Relaxed structures: TlGaSe2

In a sheet of TlGaSe2, every Se atom was replaced by S or Te. Each began in the structure of TlGaSe2, and the atoms and the in-plane lattice relaxed within its symmetry.

A sheet of TlGaS2, relaxed in PBEsol (GPAW):
4
Lattice="3.7399 0 0 -1.87 3.2389 0 0 0 17.9093" pbc="T T F"
S 1.87 1.08 6.457
Tl 0 2.159 7.807
Ga 0 2.159 10.409
S 1.87 1.08 11.439

A sheet of TlGaTe2, relaxed in PBEsol (GPAW):
4
Lattice="4.192 0 0 -2.096 3.6304 0 0 0 18.5391" pbc="T T F"
Te 2.096 1.21 6.615
Tl 0 2.42 8.121
Ga 0 2.42 10.729
Te 2.096 1.21 11.945

A sheet of TlGaS2, held on the lattice of TlGaSe2, relaxed in PBEsol (GPAW):
4
Lattice="3.9016 0 0 -1.9508 3.3789 0 0 0 18.1604" pbc="T T F"
S 1.951 1.126 6.657
Tl 0 2.253 7.907
Ga 0 2.253 10.523
S 1.951 1.126 11.464
